K2LiTlI4 (P2/m)

This crystal was built from K2NaTlI4 (P2/m) by replacing Na by Li.

Method
We optimised the atoms and lattice with plane-wave r2SCAN in our DFT code, keeping the symmetry. We then ran the hybrid HSE06 (our DFT code) on the result. For comparison we relaxed it with PBEsol (our DFT code).

Computing times, on virtual CPUs of a shared AMD EPYC server
Method | k-points | One run
r2SCAN (our DFT code) | 4×6×4 | 88 s on 1 CPU
PBEsol (our DFT code) | 4×6×4 | 52 s on 1 CPU
rSCAN (VASP) | 4×6×4 | not given
TASK (VASP) | 4×6×4 | not given
sX-LDA (VASP) | 2×3×2 | not given
HSE06 (our DFT code) | 2×3×2 | 67 s on 1 CPU
One run is the wall time to compute the 8-atom cell from scratch, at fixed geometry with those k-points, plus any analysis of its bands, orbitals and charges, which differs between methods.

A machine-learned potential finds that this structure, once disturbed, distorts and gains at least 13 meV per atom. Spin-orbit coupling is left out of the properties listed below, though the crystal holds I and Tl. The formation energy's elemental references include the I2 molecule.

Structure
Monoclinic, P2/m (No. 10), with a = 8.358 Å, b = 4.843 Å, c = 8.468 Å, β = 109.0°
Li 1e (1/2, 1/2, 0)
K 1a (0, 0, 0), 1f (0, 1/2, 1/2)
I 2m (0.728, 0, 0.226), 2n (0.269, 1/2, 0.228)
Tl 1g (1/2, 0, 1/2)

K has 6 I at 3.42 to 3.70 Å; Li has 6 I at 3.15 to 3.28 Å; Tl has 6 I at 3.44 to 3.46 Å.

Properties
Property | r2SCAN | HSE06 | PBEsol
Band gap (eV) | 3.60 | 3.93 | 2.96
Formation energy (eV/atom) | −1.464 | n/a | −1.306
Volume per atom (Å³) | 40.51 | n/a | 38.43
Bulk modulus (GPa) | n/a | n/a | 15
Harmonic-mean electron mass (m_e) | 0.537 | n/a | 0.487
Harmonic-mean hole mass (m_e) | 1.07 | n/a | 0.94

In r2SCAN the gap is indirect; the valence edge is mainly I p and Tl s; the conduction edge is mainly Tl p. TASK in the program VASP disagrees on the band gap, giving 5.08 eV.

Stability
At 0 K, r2SCAN finds it unstable, with imaginary vibration at the zone centre (down to 91i cm⁻¹).